MnFeGe4 (I422)

The starting structure is that of FeGe2 (I4/mcm), with 1/2 of the Fe replaced by Mn in one ordered arrangement.

We optimised the atoms and lattice with plane-wave PBE, keeping the symmetry. For comparison we relaxed it with the machine-learned potential MACE-MPA-0.

Computing times, on virtual CPUs of a shared Intel Xeon (Granite Rapids) server
Method | k-points | One run
PBE | 10×10×10 | 63 s on 6 CPUs
MACE-MPA-0 | n/a | under 1 s on 1 CPU
One run is the wall time to compute the 6-atom cell from scratch, at fixed geometry with those k-points, plus any analysis of its bands, orbitals and charges, which differs between methods.

The density of states is a broadened average over interpolated bands, and can be 20% or more from the value at the Fermi level itself. The formation energy's elemental references include antiferromagnetic fcc Mn. The spins were started parallel, and another order may lie lower.

Property | PBE | MACE-MPA-0
Formation energy (eV/atom) | −0.063 | −0.044
Spin moment per atom (μB) | 0.45 | n/a
Volume per atom (Å³) | 14.56 | 15.04
Bulk modulus (GPa) | n/a | 90
Density of states at E_F (states/eV per atom) | 0.56 | n/a

It has no band gap in PBE, and the states at the Fermi level are mainly Mn d and Fe d.

At 0 K, MACE-MPA-0 finds no imaginary vibration in a supercell of 48 atoms.

The crystal is tetragonal (I422). Its primitive cell in JSON:
{"lattice_angstrom": [[-2.9662, 2.9662, 2.482], [2.9662, -2.9662, 2.482], [2.9662, 2.9662, -2.482]], "species": ["Mn", "Fe", "Ge", "Ge", "Ge", "Ge"], "fractional": [[0.5, 0.5, 0.0], [0.0, 0.0, 0.0], [0.906, 0.406, 0.812], [0.094, 0.906, 0.5], [0.406, 0.594, 0.5], [0.594, 0.094, 0.188]]}